Crystal record: Cu5Pd3Sn3 (Cm)

Cu5Pd3Sn3 was modelled from Ag8Sn3 (C2/m) by replacing Ag by Pd, then replacing 62.5% of the Pd by Cu in an ordered pattern.

The geometry is from r2SCAN (our DFT code, 500 eV cutoff) under symmetry constraints. Values from the hybrid HSE06 (our DFT code), PBEsol (our DFT code) and the machine-learned potential PET-OMat-S follow a separate relaxation.

Computing times, on virtual CPUs of a shared AMD EPYC server
Method | k-points | One run
r2SCAN (our DFT code) | 9×9×3 | 3.4 min on 1 CPU
r2SCAN (VASP) | 9×9×3 | not given
PBEsol (our DFT code) | 9×9×3 | 2.3 min on 1 CPU
HLE17 (VASP) | 9×9×3 | not given
r2SCAN+rVV10 (our DFT code) | 9×9×3 | 2 min on 1 CPU
HSE06 (our DFT code) | 9×9×3 | 2.1 min on 8 CPUs
PET-OMat-S | n/a | under 1 s on 1 CPU
One run is the wall time to compute the 11-atom cell from scratch, at fixed geometry with those k-points, plus any analysis of its bands, orbitals and charges, which differs between methods.

HSE06 tends to make a metal's bands too wide and its moments too large, so a GGA is often nearer to measurement. The density of states is a broadened average over interpolated bands, and can be 20% or more from the value at the Fermi level itself.

data_Cu5Pd3Sn3
_symmetry_space_group_name_H-M 'Cm'
_symmetry_Int_Tables_number 8
_cell_length_a 8.88
_cell_length_b 3.818
_cell_length_c 10.055
_cell_angle_alpha 90
_cell_angle_beta 103.6
_cell_angle_gamma 90
loop_
_atom_site_label
_atom_site_fract_x
_atom_site_fract_y
_atom_site_fract_z
Cu1 0.8267 0 0.7366
Cu2 0.172 0 0.2696
Cu3 0.7248 0 0.0864
Cu4 0.2769 0 0.9139
Cu5 0.6319 0 0.4464
Pd1 0.3669 0 0.5446
Pd2 0.5514 0 0.8232
Pd3 0.4538 0 0.1814
Sn1 0.001 0 0.0015
Sn2 0.8872 0 0.3512
Sn3 0.1074 0 0.6452

At 0 K, PET-OMat-S finds no imaginary vibration in a supercell of 44 atoms.

Property | Method and value
Formation energy (eV/atom) | r2SCAN gives −0.176, HSE06 gives −0.320, PBEsol gives −0.225, PET-OMat-S gives −0.205
Volume per atom (Å³) | r2SCAN gives 15.06, HSE06 gives 15.28, PBEsol gives 14.80, PET-OMat-S gives 15.54
Bulk modulus (GPa) | PET-OMat-S gives 114
Density of states within 0.4 eV of E_F (states/eV per atom) | r2SCAN gives 0.30, HSE06 gives 0.25, PBEsol gives 0.31

It has no band gap in r2SCAN. It has none in HSE06 either.